Relaxed structures: Ga5PAs4

Biaxial strain was applied to Ga5PAs4 in the (001) plane. Positive strain is tensile. The atoms and the rest of the lattice relaxed, so that the only stress is the imposed one.

Ga5PAs4 (Imm2), relaxed in LDA (GPAW):
{"group": "Imm2", "cell": {"a": 3.958, "b": 19.772, "c": 5.585}, "sites": [["As", "4d", 0, 0.0986, 0.7504], ["As", "4d", 0, 0.3015, 0.7496], ["Ga", "2a", 0, 0, 0.0122], ["Ga", "4d", 0, 0.2002, 0.9971], ["Ga", "4d", 0, 0.4032, 0.997], ["P", "2b", 0, 0.5, 0.7496]]}

Ga5PAs4 (Imm2), -1.5% biaxial strain in the (001) plane, relaxed in r2SCAN (VASP):
{"group": "Imm2", "cell": {"a": 3.919, "b": 19.583, "c": 5.689}, "sites": [["As", "4d", 0, 0.0985, 0.2496], ["As", "4d", 0, 0.3015, 0.2504], ["Ga", "2a", 0, 0, 0.9872], ["Ga", "4d", 0, 0.2002, 0.003], ["Ga", "4d", 0, 0.4034, 0.0034], ["P", "2b", 0, 0.5, 0.2501]]}

Ga5PAs4 (Imm2), -1.5% biaxial strain in the (001) plane, relaxed in PBEsol (VASP):
{"group": "Imm2", "cell": {"a": 3.915, "b": 19.556, "c": 5.683}, "sites": [["As", "4d", 0, 0.0984, 0.7504], ["As", "4d", 0, 0.3016, 0.7495], ["Ga", "2a", 0, 0, 0.0139], ["Ga", "4d", 0, 0.2002, 0.9967], ["Ga", "4d", 0, 0.4036, 0.9966], ["P", "2b", 0, 0.5, 0.7498]]}

Ga5PAs4 (Imm2), -1.5% biaxial strain in the (001) plane, relaxed in LDA (GPAW):
{"group": "Imm2", "cell": {"a": 3.899, "b": 19.475, "c": 5.664}, "sites": [["As", "4d", 0, 0.0986, 0.2496], ["As", "4d", 0, 0.3015, 0.2505], ["Ga", "2a", 0, 0, 0.9877], ["Ga", "4d", 0, 0.2002, 0.003], ["Ga", "4d", 0, 0.4032, 0.0029], ["P", "2b", 0, 0.5, 0.2503]]}

Ga5PAs4 (Imm2), +1.5% biaxial strain in the (001) plane, relaxed in r2SCAN (VASP):
{"group": "Imm2", "cell": {"a": 4.038, "b": 20.179, "c": 5.544}, "sites": [["As", "4d", 0, 0.0985, 0.2496], ["As", "4d", 0, 0.3015, 0.2505], ["Ga", "2a", 0, 0, 0.9868], ["Ga", "4d", 0, 0.2001, 0.0033], ["Ga", "4d", 0, 0.4034, 0.0033], ["P", "2b", 0, 0.5, 0.2499]]}

Ga5PAs4 (Imm2), +1.5% biaxial strain in the (001) plane, relaxed in PBEsol (VASP):
{"group": "Imm2", "cell": {"a": 4.034, "b": 20.152, "c": 5.532}, "sites": [["As", "4d", 0, 0.0985, 0.2497], ["As", "4d", 0, 0.3016, 0.2502], ["Ga", "2a", 0, 0, 0.9866], ["Ga", "4d", 0, 0.2002, 0.003], ["Ga", "4d", 0, 0.4036, 0.0035], ["P", "2b", 0, 0.5, 0.2504]]}

Ga5PAs4 (Imm2), +1.5% biaxial strain in the (001) plane, relaxed in LDA (GPAW):
{"group": "Imm2", "cell": {"a": 4.018, "b": 20.068, "c": 5.504}, "sites": [["As", "4d", 0, 0.0987, 0.2497], ["As", "4d", 0, 0.3014, 0.2502], ["Ga", "2a", 0, 0, 0.9879], ["Ga", "4d", 0, 0.2001, 0.0028], ["Ga", "4d", 0, 0.4032, 0.003], ["P", "2b", 0, 0.5, 0.2505]]}

Ga5PAs4 (Imm2), +3% biaxial strain in the (001) plane, relaxed in r2SCAN (VASP):
{"group": "Imm2", "cell": {"a": 4.098, "b": 20.477, "c": 5.47}, "sites": [["As", "4d", 0, 0.0986, 0.7502], ["As", "4d", 0, 0.3014, 0.7499], ["Ga", "2a", 0, 0, 0.0126], ["Ga", "4d", 0, 0.2, 0.9973], ["Ga", "4d", 0, 0.4035, 0.9965], ["P", "2b", 0, 0.5, 0.7498]]}

Ga5PAs4 (Imm2), +3% biaxial strain in the (001) plane, relaxed in PBEsol (VASP):
{"group": "Imm2", "cell": {"a": 4.094, "b": 20.45, "c": 5.453}, "sites": [["As", "4d", 0, 0.0986, 0.7503], ["As", "4d", 0, 0.3016, 0.7498], ["Ga", "2a", 0, 0, 0.0132], ["Ga", "4d", 0, 0.2002, 0.9971], ["Ga", "4d", 0, 0.4037, 0.9965], ["P", "2b", 0, 0.5, 0.7494]]}

Ga5PAs4 (Imm2), +3% biaxial strain in the (001) plane, relaxed in LDA (GPAW):
{"group": "Imm2", "cell": {"a": 4.077, "b": 20.365, "c": 5.422}, "sites": [["As", "4d", 0, 0.0987, 0.2498], ["As", "4d", 0, 0.3014, 0.2501], ["Ga", "2a", 0, 0, 0.9881], ["Ga", "4d", 0, 0.2001, 0.0026], ["Ga", "4d", 0, 0.4033, 0.0031], ["P", "2b", 0, 0.5, 0.2507]]}

Ga5PAs4 (Imm2), +3% biaxial strain in the (001) plane, other dimensions held, relaxed in r2SCAN (VASP):
{"group": "Imm2", "cell": {"a": 4.098, "b": 20.477, "c": 5.617}, "sites": [["As", "4d", 0, 0.0985, 0.2498], ["As", "4d", 0, 0.3014, 0.2504], ["Ga", "2a", 0, 0, 0.9875], ["Ga", "4d", 0, 0.2, 0.0028], ["Ga", "4d", 0, 0.4035, 0.0034], ["P", "2b", 0, 0.5, 0.2498]]}

Ga5PAs4 (Imm2), +3% biaxial strain in the (001) plane, other dimensions held, relaxed in PBEsol (VASP):
{"group": "Imm2", "cell": {"a": 4.094, "b": 20.45, "c": 5.608}, "sites": [["As", "4d", 0, 0.0985, 0.7503], ["As", "4d", 0, 0.3015, 0.7496], ["Ga", "2a", 0, 0, 0.0132], ["Ga", "4d", 0, 0.2001, 0.9971], ["Ga", "4d", 0, 0.4036, 0.9965], ["P", "2b", 0, 0.5, 0.7501]]}

Ga5PAs4 (Imm2), +3% biaxial strain in the (001) plane, other dimensions held, relaxed in LDA (GPAW):
{"group": "Imm2", "cell": {"a": 4.077, "b": 20.365, "c": 5.585}, "sites": [["As", "4d", 0, 0.0987, 0.7502], ["As", "4d", 0, 0.3014, 0.7497], ["Ga", "2a", 0, 0, 0.0118], ["Ga", "4d", 0, 0.2001, 0.9974], ["Ga", "4d", 0, 0.4032, 0.9969], ["P", "2b", 0, 0.5, 0.7498]]}
